Relaxed structures: BaO2

Biaxial strain was applied to BaO2 in the (100) plane. Positive strain is tensile. The atoms and the rest of the lattice relaxed, so that the only stress is the imposed one.

BaO2 (I4/mmm), relaxed in PBE+D3(BJ) (Quantum ESPRESSO):
{"group": "I4/mmm", "cell": {"a": 3.823, "c": 6.893}, "sites": [["Ba", "2a", 0, 0, 0], ["O", "4e", 0, 0, 0.3913]]}

BaO2 (I4/mmm), relaxed in PBE (CP2K):
{"group": "I4/mmm", "cell": {"a": 3.879, "c": 7.04}, "sites": [["Ba", "2a", 0, 0, 0], ["O", "4e", 0, 0, 0.3924]]}

BaO2 (I4/mmm), -1.6% biaxial strain in the (100) plane, relaxed in PBEsol (VASP):
{"group": "Immm", "cell": {"a": 3.713, "b": 3.823, "c": 6.644}, "sites": [["Ba", "2a", 0, 0, 0], ["O", "4i", 0, 0, 0.3891]]}

BaO2 (I4/mmm), -1.6% biaxial strain in the (100) plane, relaxed in PBE (CP2K):
{"group": "Immm", "cell": {"a": 3.817, "b": 3.919, "c": 6.927}, "sites": [["Ba", "2a", 0, 0, 0], ["O", "4i", 0, 0, 0.391]]}

BaO2 (I4/mmm), -0.8% biaxial strain in the (100) plane, relaxed in PBEsol (VASP):
{"group": "Immm", "cell": {"a": 3.743, "b": 3.798, "c": 6.698}, "sites": [["Ba", "2a", 0, 0, 0], ["O", "4i", 0, 0, 0.3898]]}

BaO2 (I4/mmm), -0.8% biaxial strain in the (100) plane, relaxed in PBE (CP2K):
{"group": "Immm", "cell": {"a": 3.848, "b": 3.898, "c": 6.984}, "sites": [["Ba", "2a", 0, 0, 0], ["O", "4i", 0, 0, 0.3917]]}

BaO2 (I4/mmm), +0.8% biaxial strain in the (100) plane, relaxed in PBEsol (VASP):
{"group": "Immm", "cell": {"a": 3.75, "b": 3.803, "c": 6.807}, "sites": [["Ba", "2a", 0, 0, 0], ["O", "4i", 0, 0, 0.3913]]}

BaO2 (I4/mmm), +0.8% biaxial strain in the (100) plane, relaxed in PBE (CP2K):
{"group": "Immm", "cell": {"a": 3.86, "b": 3.91, "c": 7.096}, "sites": [["Ba", "2a", 0, 0, 0], ["O", "4i", 0, 0, 0.3931]]}

BaO2 (I4/mmm), +1.6% biaxial strain in the (100) plane, relaxed in PBEsol (VASP) (doubtful):
{"group": "Immm", "cell": {"a": 3.727, "b": 3.834, "c": 6.861}, "sites": [["Ba", "2a", 0, 0, 0], ["O", "4i", 0, 0, 0.392]]}

BaO2 (I4/mmm), +1.6% biaxial strain in the (100) plane, relaxed in PBE+D3(BJ) (Quantum ESPRESSO):
{"group": "Immm", "cell": {"a": 3.78, "b": 3.884, "c": 7.004}, "sites": [["Ba", "2a", 0, 0, 0], ["O", "4i", 0, 0, 0.3927]]}

BaO2 (I4/mmm), +1.6% biaxial strain in the (100) plane, other dimensions held, relaxed in PBEsol (VASP):
{"group": "Immm", "cell": {"a": 3.773, "b": 3.834, "c": 6.861}, "sites": [["Ba", "2a", 0, 0, 0], ["O", "4i", 0, 0, 0.3919]]}

BaO2 (I4/mmm), +1.6% biaxial strain in the (100) plane, other dimensions held, relaxed in PBE (CP2K):
{"group": "Immm", "cell": {"a": 3.879, "b": 3.941, "c": 7.153}, "sites": [["Ba", "2a", 0, 0, 0], ["O", "4i", 0, 0, 0.3938]]}
